Crystal record: Sc2Ge4TaNbO16 (C2)

Sc2Ge4TaNbO16 was built from ScGe2NbO8 (I-4; itself made from ZrGeO4 by substitution) by replacing 50% of the Nb by Ta in an ordered pattern.

VASP relaxed the cell in PBEsol, with PBE PAW potentials (O, Sc_sv, Ge_d, Nb_sv, Ta_pv), a 520 eV cutoff, Gaussian smearing of 0.02 eV. That geometry also served for the hybrid HSE06 (VASP). A copy was also relaxed with the machine-learned potential SevenNet-l3i5+D3(BJ).

Computing times, on virtual CPUs of a shared server
Method | k-points | One run
PBEsol (VASP) | 4×4×3 | 4.2 min on 4 CPUs
r2SCAN (VASP) | 4×4×3 | 4.9 min on 8 CPUs
HSE06 (VASP) | 2×2×2 | 12 min on 8 CPUs
SevenNet-l3i5+D3(BJ) | n/a | 2.1 s on 1 CPU
One run is the wall time to compute the 24-atom cell from scratch, at fixed geometry with those k-points, plus any analysis of its bands, orbitals and charges, which differs between methods.

The HSE06 k-mesh misses a band edge, which was reached by a step of 0.08 eV along the PBEsol bands.

data_Sc2Ge4TaNbO16
_symmetry_space_group_name_H-M 'C2'
_symmetry_Int_Tables_number 5
_cell_length_a 6.782
_cell_length_b 10.399
_cell_length_c 6.782
_cell_angle_alpha 90
_cell_angle_beta 90
_cell_angle_gamma 90
loop_
_atom_site_label
_atom_site_fract_x
_atom_site_fract_y
_atom_site_fract_z
O1 0.2023 0.1628 0.4715
O2 0.2971 0.1635 0.0288
O3 0.2295 0.4212 0.543
O4 0.2299 0.9215 0.043
O5 0.0431 0.0786 0.7705
O6 0.0428 0.5786 0.2701
O7 0.4715 0.3369 0.298
O8 0.0288 0.3367 0.2032
Sc1 0.2503 0.75 0.2496
Ge1 0.2501 0.25 0.2504
Ge2 0 0.4997 0.5
Ge3 0 0.0004 0
Ta1 0 0.9999 0.5
Nb1 0 0.5001 0

Method | Band gap (eV) | Formation energy (eV/atom) | Volume per atom (Å³) | Bulk modulus (GPa)
PBEsol | 2.98 | −2.476 | 9.96 | n/a
HSE06 | 4.49 | n/a | n/a | n/a
SevenNet-l3i5+D3(BJ) | n/a | −2.386 | 10.18 | 211

In PBEsol the gap is indirect; the valence edge is mainly O p; the conduction edge is mainly Nb d.

At 0 K, SevenNet-l3i5+D3(BJ) finds no imaginary vibration at the zone centre.